Relaxed structures: In2AlPAs2

In In2AlPAs2, every P atom was replaced by N or Sb. Each began in the structure of In2AlPAs2, and the atoms and the lattice relaxed within its symmetry.

In2AlPAs2 (Cm), relaxed in rev-vdW-DF2 (VASP):
{"group": "Cm", "cell": {"a": 13.853, "b": 4.188, "c": 5.929, "beta": 115.16}, "sites": [["Al", "2a", 0.1713, 0.5, 0.6659], ["As", "2a", 0.0074, 0.5, 0.2719], ["As", "2a", 0.1676, 0, 0.8912], ["In", "2a", 0.3301, 0, 0.3403], ["In", "2a", 0.4982, 0.5, 0.9932], ["P", "2a", 0.3254, 0.5, 0.5876]]}

In2AlPAs2 (Cm), relaxed in vdW-DF3-opt2 (Quantum ESPRESSO):
{"group": "Cm", "cell": {"a": 13.836, "b": 4.183, "c": 5.922, "beta": 115.16}, "sites": [["Al", "2a", 0.1712, 0.5, 0.6658], ["As", "2a", 0.0074, 0.5, 0.2717], ["As", "2a", 0.1676, 0, 0.8914], ["In", "2a", 0.3302, 0, 0.3403], ["In", "2a", 0.4982, 0.5, 0.9931], ["P", "2a", 0.3254, 0.5, 0.5876]]}

In2AlPAs2 (Cm), relaxed in r2SCAN+D3(BJ)+SOC (our DFT code):
{"group": "Cm", "cell": {"a": 13.716, "b": 4.145, "c": 5.869, "beta": 115.16}, "sites": [["Al", "2a", 0.1708, 0.5, 0.6658], ["As", "2a", 0.0073, 0.5, 0.2715], ["As", "2a", 0.1676, 0, 0.8917], ["In", "2a", 0.3303, 0, 0.3398], ["In", "2a", 0.4985, 0.5, 0.9936], ["P", "2a", 0.3255, 0.5, 0.5877]]}

In2AlPAs2 (Cm), relaxed in HSE06 (our DFT code):
{"group": "Cm", "cell": {"a": 13.78, "b": 4.166, "c": 5.896, "beta": 115.16}, "sites": [["Al", "2a", 0.3291, 0, 0.3347], ["As", "2a", 0.3324, 0.5, 0.1078], ["As", "2a", 0.4929, 0, 0.7291], ["In", "2a", 0.0016, 0, 0.0063], ["In", "2a", 0.1697, 0.5, 0.6597], ["P", "2a", 0.1743, 0, 0.4123]]}

In2AlPAs2 (Cm), relaxed in M06-SX (VASP):
{"group": "Cm", "cell": {"a": 13.717, "b": 4.144, "c": 5.867, "beta": 115.17}, "sites": [["Al", "2a", 0.1708, 0.5, 0.6657], ["As", "2a", 0.0075, 0.5, 0.2722], ["As", "2a", 0.1676, 0, 0.8907], ["In", "2a", 0.3301, 0, 0.3396], ["In", "2a", 0.4987, 0.5, 0.9938], ["P", "2a", 0.3254, 0.5, 0.588]]}

In2AlNAs2 (Cm), relaxed in r2SCAN (our DFT code):
{"group": "Cm", "cell": {"a": 12.919, "b": 3.956, "c": 5.521, "beta": 114.09}, "sites": [["Al", "2a", 0.3065, 0, 0.3416], ["As", "2a", 0.3282, 0.5, 0.1054], ["As", "2a", 0.4934, 0, 0.7249], ["In", "2a", 0.0214, 0, 0.0499], ["In", "2a", 0.1727, 0.5, 0.6155], ["N", "2a", 0.1776, 0, 0.4126]]}

In2AlNAs2 (Cm), relaxed in PBEsol (our DFT code):
{"group": "Cm", "cell": {"a": 12.902, "b": 3.942, "c": 5.504, "beta": 114.1}, "sites": [["Al", "2a", 0.1939, 0.5, 0.6584], ["As", "2a", 0.0065, 0.5, 0.2757], ["As", "2a", 0.1712, 0, 0.8952], ["In", "2a", 0.3272, 0, 0.3848], ["In", "2a", 0.4781, 0.5, 0.9496], ["N", "2a", 0.323, 0.5, 0.5862]]}

In2AlNAs2 (Cm), relaxed in vdW-DF3-opt2 (Quantum ESPRESSO):
{"group": "Cm", "cell": {"a": 12.996, "b": 3.969, "c": 5.549, "beta": 114.12}, "sites": [["Al", "2a", 0.194, 0.5, 0.6589], ["As", "2a", 0.0069, 0.5, 0.2762], ["As", "2a", 0.1713, 0, 0.8943], ["In", "2a", 0.3273, 0, 0.3845], ["In", "2a", 0.4779, 0.5, 0.9492], ["N", "2a", 0.3226, 0.5, 0.5869]]}

In2AlNAs2 (Cm), relaxed in HSE06 (our DFT code):
{"group": "Cm", "cell": {"a": 12.906, "b": 3.948, "c": 5.52, "beta": 114.11}, "sites": [["Al", "2a", 0.1939, 0.5, 0.6582], ["As", "2a", 0.0064, 0.5, 0.2749], ["As", "2a", 0.1716, 0, 0.8951], ["In", "2a", 0.3271, 0, 0.3845], ["In", "2a", 0.4782, 0.5, 0.9499], ["N", "2a", 0.3228, 0.5, 0.5873]]}

In2AlSbAs2 (Cm), relaxed in rev-vdW-DF2 (VASP):
{"group": "Cm", "cell": {"a": 14.402, "b": 4.334, "c": 6.145, "beta": 114.9}, "sites": [["Al", "2a", 0.1579, 0.5, 0.6467], ["As", "2a", 0.0087, 0.5, 0.746], ["As", "2a", 0.1644, 0, 0.44], ["In", "2a", 0.011, 0, 0.0015], ["In", "2a", 0.3317, 0, 0.3546], ["Sb", "2a", 0.3262, 0.5, 0.0613]]}

In2AlSbAs2 (Cm), relaxed in vdW-DF3-opt2 (Quantum ESPRESSO):
{"group": "Cm", "cell": {"a": 14.377, "b": 4.327, "c": 6.135, "beta": 114.91}, "sites": [["Al", "2a", 0.1582, 0.5, 0.6473], ["As", "2a", 0.0087, 0.5, 0.7459], ["As", "2a", 0.1645, 0, 0.4399], ["In", "2a", 0.0109, 0, 0.0014], ["In", "2a", 0.3316, 0, 0.3542], ["Sb", "2a", 0.3262, 0.5, 0.0612]]}

In2AlSbAs2 (Cm), relaxed in r2SCAN+D3(BJ)+SOC (our DFT code):
{"group": "Cm", "cell": {"a": 14.246, "b": 4.287, "c": 6.076, "beta": 114.89}, "sites": [["Al", "2a", 0.158, 0.5, 0.6466], ["As", "2a", 0.0088, 0.5, 0.7462], ["As", "2a", 0.1643, 0, 0.4394], ["In", "2a", 0.0109, 0, 0.001], ["In", "2a", 0.3318, 0, 0.3554], ["Sb", "2a", 0.3263, 0.5, 0.0614]]}

In2AlSbAs2 (Cm), relaxed in M06-SX (VASP):
{"group": "Cm", "cell": {"a": 14.246, "b": 4.288, "c": 6.073, "beta": 114.82}, "sites": [["Al", "2a", 0.1576, 0.5, 0.6461], ["As", "2a", 0.0089, 0.5, 0.7458], ["As", "2a", 0.1642, 0, 0.4404], ["In", "2a", 0.0116, 0, 0.0014], ["In", "2a", 0.3316, 0, 0.3559], ["Sb", "2a", 0.326, 0.5, 0.0604]]}
